Trigonal Y2ZrC3 from first principles

Y2ZrC3 was derived from Y2ZrN3 (P-3m1) by replacing N by C.

We optimised the atoms and lattice with plane-wave r2SCAN in VASP, keeping the symmetry. We then ran the hybrid HSE06 (VASP) and RPA@r2SCAN (VASP) on the result. For comparison we relaxed it with PBEsol (Quantum ESPRESSO).

Computing times, on virtual CPUs of a shared Intel Xeon server
Method | k-points | One run
r2SCAN (VASP) | 13×13×5 | not given
r2SCAN (GPAW) | 13×13×5 | 6.9 min on 8 CPUs
PBEsol (Quantum ESPRESSO) | 13×13×5 | not given
LAK (VASP) | 13×13×5 | not given
mBEEF (VASP) | 13×13×5 | not given
HSE06 (VASP) | 10×10×4 | not given
RPA@r2SCAN (VASP) | n/a | not given
One run is the wall time to compute the 6-atom cell from scratch, at fixed geometry with those k-points, plus any analysis of its bands, orbitals and charges, which differs between methods. HSE06 (VASP) takes its exact exchange from every second k-point along each axis. The RPA's time for a cell covers about twenty starts of its program, on the primitive cell and several k-meshes, which count as one run.

The formation energy's elemental references include diamond-cubic C. The RPA's numerical error is about 5 meV per atom in a crystal with a clear gap and 15 in one without, or at times three times that, so it doesn't resolve smaller differences. HSE06 tends to make a metal's bands too wide and its moments too large, so a GGA is often nearer to measurement. The density of states is a broadened average over interpolated bands, and can be 20% or more from the value at the Fermi level itself.

data_Y2ZrC3
_symmetry_space_group_name_H-M 'P-3m1'
_symmetry_Int_Tables_number 164
_cell_length_a 3.486
_cell_length_b 3.486
_cell_length_c 8.659
_cell_angle_alpha 90
_cell_angle_beta 90
_cell_angle_gamma 120
loop_
_atom_site_label
_atom_site_fract_x
_atom_site_fract_y
_atom_site_fract_z
C1 0 0 0.5
C2 0.6667 0.3333 0.1463
Y1 0.3333 0.6667 0.3282
Zr1 0 0 0

Formation energy (eV/atom): r2SCAN gives −0.461, PBEsol gives −0.314, RPA@r2SCAN gives −0.427
Volume per atom (Å³): r2SCAN gives 15.19, PBEsol gives 14.69
Density of states at E_F (states/eV per atom): r2SCAN gives 0.60, HSE06 gives 0.44, PBEsol gives 0.60

It has no band gap in r2SCAN, and the states at the Fermi level are mainly C p and Y d. It has none in HSE06 either.

At 0 K, the machine-learned potential MACE-MPA-0 finds no imaginary vibration in a supercell of 24 atoms.